Li4GeSiP4 (Amm2)

Li4GeSiP4 was derived from Li4PbSiP4 (Amm2; itself made from Au2PbP2 by substitution) by replacing Pb by Ge.

How was it computed?
Structure relaxed by PBEsol in the program GPAW. Relaxed separately: the machine-learned potential SevenNet-l3i5.

Computing times, on virtual CPUs of a shared server
Method | k-points | One run
PBEsol (GPAW) | 3×11×11 | 3.5 min on 2 CPUs
SevenNet-l3i5 | n/a | under 1 s on 1 CPU
One run is the wall time to compute the 10-atom cell from scratch, at fixed geometry with those k-points, plus any analysis of its bands, orbitals and charges, which differs between methods.

A machine-learned potential finds that this structure, once disturbed, distorts and gains at least 107 meV per atom. The density of states is a broadened average over interpolated bands, and can be 20% or more from the value at the Fermi level itself. The formation energy's elemental references include orthorhombic P.

Where are the atoms?
The crystal is orthorhombic (Amm2). Its primitive cell in POSCAR format:
Li4GeSiP4
1.0
10.231 0 0
0 1.6003 5.2528
0 -1.6003 5.2528
Li Si P Ge
4 1 4 1
Direct
0.3098 0.9303 0.9303
0.5 0.3025 0.3025
0.6902 0.9303 0.9303
0 0.8913 0.8913
0.5 0.5678 0.5678
0.6838 0.1612 0.1612
0.1796 0.7322 0.7322
0.8204 0.7322 0.7322
0.3162 0.1612 0.1612
0 0.591 0.591

What does the calculation predict?
Method | Formation energy (eV/atom) | Volume per atom (Å³) | Density of states at E_F (states/eV per atom)
PBEsol | −0.163 | 17.20 | 0.21
SevenNet-l3i5 | −0.174 | 17.67 | n/a

It has no band gap in PBEsol.

What is known of its stability?
At 0 K, SevenNet-l3i5 finds it unstable, with imaginary vibration at the zone centre (down to 48i cm⁻¹).